Trigonal HgZn2SSe2 from first principles

The starting structure is that of ZnSe (F-43m), with 1/3 of the Se replaced by S and 1/3 of the Zn replaced by Hg in one ordered arrangement.

How was it computed?
Structure relaxed by r2SCAN in our DFT code. Relaxed separately: the hybrid HSE06 (VASP) and PBEsol (our DFT code).

Computing times, on virtual CPUs of a shared Intel Xeon server
Method | k-points | One run
r2SCAN (our DFT code) | 8×8×3 | 1.7 min on 1 CPU
r2SCAN (GPAW) | 8×8×3 | not given
PBEsol (our DFT code) | 8×8×3 | 57 s on 1 CPU
MS-B86bl (VASP) | 8×8×3 | not given
r2SCAN+D3(BJ)+SOC (our DFT code) | 8×8×3 | 3 min on 1 CPU
HSE06 (VASP) | 4×4×2 | not given
Hartree-Fock (VASP) | 4×4×2 | not given
RPA@r2SCAN (VASP) | n/a | not given
One run is the wall time to compute the 6-atom cell from scratch, at fixed geometry with those k-points, plus any analysis of its bands, orbitals and charges, which differs between methods. Semilocal runs correct the energies, forces and stresses of HSE06 (VASP) and Hartree-Fock (VASP) for a coarse k-mesh, and a single run's time leaves them out. The RPA's time for a cell covers about twenty starts of its program, on the primitive cell and several k-meshes, which count as one run.

Spin-orbit coupling is left out of the properties listed below, though the crystal holds Hg. The formation energy's elemental references include the S8 molecule. The HSE06 k-mesh is coarse, which can put its gap about 0.05 eV off.

Where are the atoms?
data_HgZn2SSe2
_symmetry_space_group_name_H-M 'P3m1'
_symmetry_Int_Tables_number 156
_cell_length_a 4.035
_cell_length_b 4.035
_cell_length_c 10.079
_cell_angle_alpha 90
_cell_angle_beta 90
_cell_angle_gamma 120
loop_
_atom_site_label
_atom_site_fract_x
_atom_site_fract_y
_atom_site_fract_z
S1 0.6667 0.3333 0.9147
Zn1 0 0 0.9818
Zn2 0.6667 0.3333 0.6837
Se1 0.3333 0.6667 0.6031
Se2 0 0 0.2235
Hg1 0.3333 0.6667 0.3433

What does the calculation predict?
Method | Band gap (eV) | Formation energy (eV/atom) | Volume per atom (Å³) | Bulk modulus (GPa)
r2SCAN | 0.49 | −0.644 | 23.69 | n/a
HSE06 | 1.02 | −0.655 | 24.01 | n/a
PBEsol | 0.02 | −0.515 | 23.24 | 62

In r2SCAN the gap is direct; the valence edge is mainly Se p; the conduction edge is mainly Zn s and Hg s. Hartree-Fock typically makes a semiconductor's gap 5.9 eV too wide. Hartree-Fock in the program VASP disagrees on the band gap, giving 7.03 eV.

What is known of its stability?
At 0 K, r2SCAN finds no imaginary vibration at the zone centre. The RPA's numerical error is about 5 meV per atom in a crystal with a clear gap and 15 in one without, or at times three times that, so it doesn't resolve smaller differences. In RPA@r2SCAN (VASP), at the r2SCAN geometry, this crystal's formation energy from the elements is −0.686 eV/atom.